Relaxed structures: InAl2N3

In InAl2N3, a fraction x of the Al atoms was replaced by Ga. Every composition used one cell of 12 atoms with 4 of these sites, and the atoms and the lattice relaxed.

InAl2N3 (Cmc21), relaxed in PBEsol:
{"group": "Cmc2_1", "cell": {"a": 9.757, "b": 5.611, "c": 5.208}, "sites": [["Al", "8b", 0.1715, 0.1635, 0.9917], ["In", "4a", 0, 0.3222, 0.4872], ["N", "4a", 0, 0.3, 0.905], ["N", "8b", 0.1844, 0.149, 0.3562]]}

InAl2N3 (Cmc21), relaxed in r2SCAN+D3(BJ):
{"group": "Cmc2_1", "cell": {"a": 9.731, "b": 5.595, "c": 5.181}, "sites": [["Al", "8b", 0.1717, 0.1633, 0.9916], ["In", "4a", 0, 0.3219, 0.486], ["N", "4a", 0, 0.2986, 0.9064], ["N", "8b", 0.1851, 0.1485, 0.3561]]}

In2Al3GaN6 (P1), relaxed in PBEsol:
12
Lattice="4.8947 -2.8148 -0.0026 4.8983 2.821 -0.0016 -0.0022 0.001 5.2416" pbc="T T T"
N 8.025 -0.816 1.849
N 1.803 -0.881 1.851
N 4.863 -1.1 2.106
Ga 1.683 0.921 2.581
Al 8.115 0.924 2.579
In 4.9 1.005 2.557
N 1.8 0.844 4.538
N 7.983 0.845 4.477
N 4.894 1.132 4.729
In 4.882 -0.99 5.175
Al 1.672 -0.93 5.196
Al 8.119 -0.909 5.193

InAlGaN3 (Cc), relaxed in r2SCAN+D3(BJ):
{"group": "Cc", "cell": {"a": 9.81, "b": 5.648, "c": 5.252, "beta": 90.09}, "sites": [["Al", "4a", 0.3295, 0.3382, 0.4923], ["Ga", "4a", 0.1716, 0.1651, 0.992], ["In", "4a", 0.4991, 0.1767, 0.9878], ["N", "4a", 0.1843, 0.1567, 0.3633], ["N", "4a", 0.3191, 0.3553, 0.8517], ["N", "4a", 0.4964, 0.1968, 0.4009]]}

InGa2N3 (Cmc21), relaxed in r2SCAN+D3(BJ):
{"group": "Cmc2_1", "cell": {"a": 9.891, "b": 5.704, "c": 5.318}, "sites": [["Ga", "8b", 0.1705, 0.1635, 0.9925], ["In", "4a", 0, 0.3249, 0.4892], ["N", "4a", 0, 0.3074, 0.8959], ["N", "8b", 0.1804, 0.1532, 0.3589]]}
